Relaxed structures: PdTa2Te6

Sheets with different numbers of layers were taken from layered PdTa2Te6, stacked as in the bulk. Each sheet stands free in vacuum, and its atoms and in-plane lattice relaxed.

PdTa2Te6 (C2/m), relaxed in rVV10:
{"group": "C2/m", "cell": {"a": 13.762, "b": 3.644, "c": 11.456, "beta": 116.84}, "sites": [["Pd", "2a", 0, 0, 0], ["Ta", "4i", 0.1747, 0.5, 0.2863], ["Te", "4i", 0.0006, 0, 0.2351], ["Te", "4i", 0.16, 0.5, 0.5398], ["Te", "4i", 0.2174, 0, 0.1242]]}

A sheet of PdTa2Te6 (C2/m), 1 layer, relaxed in r2SCAN+rVV10:
9
Lattice="10.2877 -0.0173 0 -0.623 3.5431 0 0 0 17.2166" pbc="T T F"
Te 1.546 0.272 6.503
Te 7.573 3.158 7.068
Te 4.845 0.852 7.153
Ta 2.607 2.285 8.155
Pd 0 0 8.608
Ta 7.058 1.241 9.062
Te 2.091 0.368 10.148
Te 4.82 2.674 10.063
Te 8.119 3.254 10.714

A sheet of PdTa2Te6 (C2/m), 1 layer, relaxed in rVV10:
9
Lattice="10.4173 -0.0147 0 -0.6299 3.5823 0 0 0 17.2166" pbc="T T F"
Te 1.563 0.275 6.456
Te 7.663 3.194 7.033
Te 4.903 0.862 7.119
Ta 2.629 2.309 8.149
Pd 0 0 8.608
Ta 7.159 1.259 9.067
Te 4.885 2.705 10.098
Te 2.124 0.374 10.183
Te 8.225 3.293 10.761

A sheet of PdTa2Te6 (C2/m), 2 layers, relaxed in r2SCAN+rVV10:
18
Lattice="10.322 -0.012 0 -0.6233 3.5445 0 0 0 24.0068" pbc="T T F"
Te 1.542 0.271 6.525
Te 7.607 3.165 7.065
Te 4.849 0.853 7.159
Ta 2.612 2.286 8.168
Pd 9.692 3.531 8.627
Ta 7.065 1.242 9.045
Te 4.835 2.677 10.071
Te 2.097 0.369 10.162
Te 8.109 3.253 10.7
Te 0.183 1.859 13.307
Te 6.819 1.199 13.844
Te 3.457 2.435 13.935
Ta 1.85 0.325 14.961
Pd 8.923 1.569 15.38
Ta 5.68 2.826 15.839
Te 4.067 0.715 16.848
Te 0.685 1.947 16.942
Te 7.373 1.297 17.482

A sheet of PdTa2Te6 (C2/m), 2 layers, relaxed in rVV10:
18
Lattice="10.4645 -0.0074 0 -0.6303 3.5842 0 0 0 24.0068" pbc="T T F"
Te 1.549 0.272 6.458
Te 7.698 3.201 7.006
Te 4.903 0.862 7.104
Ta 2.629 2.31 8.137
Pd 9.815 3.573 8.606
Ta 7.161 1.259 9.026
Te 4.896 2.708 10.087
Te 2.123 0.373 10.17
Te 8.208 3.291 10.723
Te 0.201 1.883 13.284
Te 6.916 1.216 13.837
Te 3.513 2.465 13.92
Ta 1.878 0.33 14.981
Pd 9.058 1.593 15.401
Ta 5.78 2.864 15.87
Te 4.136 0.727 16.903
Te 0.711 1.972 17.001
Te 7.49 1.317 17.549
